Tetragonal Ta4Pd from first principles

Ta4Pd was built from Ti4Pd (I4/mmm) by replacing Ti by Ta.

Our DFT code relaxed the cell in r2SCAN, with our DFT code's soft PAW datasets, plane waves to 500 eV, Gaussian smearing of 0.1 eV. A copy was also relaxed with the hybrid HSE06 (our DFT code), PBEsol (our DFT code) and the machine-learned potential PET-MAD-S 1.6.

Computing times, on virtual CPUs of a shared AMD EPYC server
Method | k-points | One run
r2SCAN (our DFT code) | 12×12×12 | 63 s on 1 CPU
r2SCAN (VASP) | 12×12×12 | not given
PBEsol (our DFT code) | 12×12×12 | 35 s on 1 CPU
revTPSS (VASP) | 12×12×12 | not given
OFR2 (VASP) | 12×12×12 | not given
HSE06 (our DFT code) | 10×10×10 | 40 s on 8 CPUs
HSE12s (our DFT code) | 10×10×10 | 39 s on 8 CPUs
HSE06 (VASP) | 10×10×10 | not given
PET-MAD-S 1.6 | n/a | under 1 s on 1 CPU
One run is the wall time to compute the 5-atom cell from scratch, at fixed geometry with those k-points, plus any analysis of its bands, orbitals and charges, which differs between methods. HSE06 (VASP) takes its exact exchange from every second k-point along each axis.

HSE06 tends to make a metal's bands too wide and its moments too large, so a GGA is often nearer to measurement. The density of states is a broadened average over interpolated bands, and can be 20% or more from the value at the Fermi level itself.

The crystal is tetragonal (I4/mmm). Its primitive cell in extended XYZ format, in Å:
5
Lattice="0 -3.2862 0 -3.2862 0 0 1.6431 -1.6431 -8.0526" pbc="T T T"
Ta -1.643 -1.643 -4.835
Ta 0 -3.286 -3.218
Ta -1.643 -1.643 -1.597
Ta 0 -3.286 -6.456
Pd 0 0 0

At 0 K, r2SCAN finds no imaginary vibration at the zone centre, though PET-MAD-S 1.6 finds it unstable, with imaginary vibration in a supercell of 80 atoms (down to 55i cm⁻¹).

Property | Method and value
Formation energy (eV/atom) | r2SCAN gives −0.092, HSE06 gives −0.143, PBEsol gives −0.100, PET-MAD-S 1.6 gives −0.109
Volume per atom (Å³) | r2SCAN gives 17.39, HSE06 gives 17.42, PBEsol gives 17.06, PET-MAD-S 1.6 gives 17.36
Bulk modulus (GPa) | HSE06 gives 208, PBEsol gives 215, PET-MAD-S 1.6 gives 172
Density of states at E_F (states/eV per atom) | r2SCAN gives 0.92, HSE06 gives 0.73, PBEsol gives 1.00
Shear modulus (GPa) | PBEsol gives 53, PET-MAD-S 1.6 gives 50
Debye temperature from elasticity (K) | PBEsol gives 237, PET-MAD-S 1.6 gives 231

It has no band gap in r2SCAN, and the states at the Fermi level are mainly Ta d. It has none in HSE06 or HSE12s either.